Relaxed structures: In2Ga2SSe3

The amount of Cl in In2Ga2SSe3 was varied, by putting it in place of one Se atom (site 4 of 6) in cells of 64 and 16 atoms. In each cell the atoms and the lattice relaxed.

In2Ga2SSe3 (P3m1), relaxed in rVV10:
{"group": "P3m1", "cell": {"a": 3.929, "c": 32.781}, "sites": [["Ga", "1a", 0, 0, 0.3326], ["Ga", "1a", 0, 0, 0.8327], ["Ga", "1b", "1/3", "2/3", 0.0866], ["Ga", "1b", "1/3", "2/3", 0.666], ["In", "1a", 0, 0, 0.4139], ["In", "1a", 0, 0, 0.9139], ["In", "1b", "1/3", "2/3", 0.1679], ["In", "1b", "1/3", "2/3", 0.5848], ["S", "1a", 0, 0, 0.2043], ["S", "1b", "1/3", "2/3", 0.4503], ["Se", "1a", 0, 0, 0.0515], ["Se", "1a", 0, 0, 0.5428], ["Se", "1a", 0, 0, 0.7012], ["Se", "1b", "1/3", "2/3", 0.2976], ["Se", "1b", "1/3", "2/3", 0.7977], ["Se", "1b", "1/3", "2/3", 0.9562]]}

Cl substituting for Se (site 4 of 6) in In2Ga2SSe3 (P3m1), 4.17% Cl, relaxed in rVV10:
{"group": "P3m1", "cell": {"a": 7.866, "c": 32.698}, "sites": [["Cl", "1a", 0, 0, 0.5464], ["Ga", "1a", 0, 0, 0.3322], ["Ga", "1a", 0, 0, 0.8322], ["Ga", "1c", "2/3", "1/3", 0.0862], ["Ga", "1c", "2/3", "1/3", 0.666], ["Ga", "3d", 0.0003, 0.5001, 0.3322], ["Ga", "3d", 0.1659, 0.3318, 0.6681], ["Ga", "3d", 0.1667, 0.3334, 0.0862], ["Ga", "3d", 0.5001, 0.0001, 0.8323], ["In", "1a", 0, 0, 0.4138], ["In", "1a", 0, 0, 0.9137], ["In", "1c", "2/3", "1/3", 0.1678], ["In", "1c", "2/3", "1/3", 0.5845], ["In", "3d", 0.0005, 0.5002, 0.4138], ["In", "3d", 0.1667, 0.3333, 0.1679], ["In", "3d", 0.1759, 0.3518, 0.5858], ["In", "3d", 0.5001, 0.0001, 0.9138], ["S", "1a", 0, 0, 0.2044], ["S", "1c", "2/3", "1/3", 0.4505], ["S", "3d", 0.1665, 0.333, 0.4507], ["S", "3d", 0.5, 0.0001, 0.2044], ["Se", "1a", 0, 0, 0.0513], ["Se", "1a", 0, 0, 0.7027], ["Se", "1c", "2/3", "1/3", 0.2975], ["Se", "1c", "2/3", "1/3", 0.7969], ["Se", "1c", "2/3", "1/3", 0.9562], ["Se", "3d", 0.0001, 0.5001, 0.0513], ["Se", "3d", 0.1665, 0.333, 0.9561], ["Se", "3d", 0.1667, 0.3333, 0.2974], ["Se", "3d", 0.1667, 0.3334, 0.797], ["Se", "3d", 0.5015, 0.0031, 0.5406], ["Se", "3d", 0.5017, 0.0034, 0.7017]]}

Cl substituting for Se (site 4 of 6) in In2Ga2SSe3 (P3m1), 16.7% Cl, relaxed in rVV10:
16
Lattice="1.952 -3.3811 -0.0002 1.9522 3.3812 -0.0002 -0.0039 -0.0001 32.5942" pbc="T T T"
Se 3.649 0.142 1.64
Ga 1.697 1.269 2.799
In 1.694 1.268 5.464
S 3.647 0.141 6.67
Se 1.687 1.265 9.73
Ga 3.639 0.138 10.889
In 3.639 0.138 13.555
S 1.687 1.265 14.752
Cl 3.643 0.146 17.651
In 1.691 1.274 19.375
Ga 3.644 0.149 21.719
Se 1.693 -0.978 22.932
Se 1.703 1.278 25.897
Ga 3.655 0.151 27.053
In 3.655 0.15 29.713
Se 1.703 1.277 31.113
